Magnetic moments of Ti6Mn2BC4 (R-3m)

The starting structure is that of Ti8C5 (R-3m), with the Ti on one of its sites replaced by Mn, and the C on one of its sites replaced by B.

Method
VASP relaxed the atoms and the lattice in PBE, with PBE PAW potentials (B, C, Ti_pv, Mn_pv), a 520 eV cutoff, Gaussian smearing of 0.1 eV and 5×5×5 k-points along the computed cell's own vectors. The spins are collinear and spin–orbit coupling is left out, so no moment has an orbital part. An atom's moment is the part within a sphere round it, so the atoms' moments needn't add up to the cell's. In a test, such moments on V to Ni lay typically 0.2 to 0.4 μB from measured ordered moments. In a test, a search of spin orders like the one below ended with antiparallel spins for three in four known antiferromagnets, and with parallel ones for seven in eight ferromagnets.

Computing times, on virtual CPUs of a shared server
Method | k-points | Work | Runs | Total CPU time
PBE (VASP) | 5×5×5 | 1 cell of 13 atoms, relaxed | 5 | 2.1 h
A total includes any relaxation, mostly from another method's geometry, and further runs for band edges, spin states, other properties or references, whose cells and meshes can differ.

The PBE formation energy is against the pure elements, each relaxed by the same method, and has no fitted corrections. In a test on known compounds, such values lay typically 0.05 eV per atom from measured enthalpies, and over 0.18 in one case of ten. It doesn't show whether the crystal is stable against other compounds.

Structure
The crystal is trigonal (R-3m). Its 13-atom cell in fractional coordinates:
a, b, c = 6.046, 6.046, 6.046 Å; α, β, γ = 60.42°, 60.42°, 60.42°
B 0.5 0.5 0.5
C 0 0 0.5
C 0.5 0 0
C 0 0.5 0
C 0 0 0
Ti 0.2467 0.76 0.2467
Ti 0.2467 0.2467 0.76
Ti 0.76 0.2467 0.2467
Ti 0.24 0.7533 0.7533
Ti 0.7533 0.24 0.7533
Ti 0.7533 0.7533 0.24
Mn 0.2364 0.2364 0.2364
Mn 0.7636 0.7636 0.7636

Spin moments in μB, in the same order of atoms:
PBE: 0.01 −0.04 −0.04 −0.04 0.01 −0.03 −0.03 −0.03 −0.03 −0.03 −0.03 2.55 2.55

Results
Property | Method and value
Net spin moment of the 13-atom cell | PBE gives 4.76 μB
Formation energy | PBE gives −0.458 eV/atom
Volume | PBE gives 12.13 Å³ per atom

In PBE the state given has parallel spins, and no gap or one of under 0.1 eV. Its spins started with sizes of 4 μB on Mn. The crystal was first relaxed from a start with parallel spins, and two other patterns of signs were then tried at that geometry. The first state is the one given. The nearest other had antiparallel spins that cancel, and lay 86 meV per atom of Mn above it. An order that wasn't tried may lie lower. The relaxation kept the symmetry of the atoms and their starting spins. Any distortions of under 0.02 Å were then averaged out.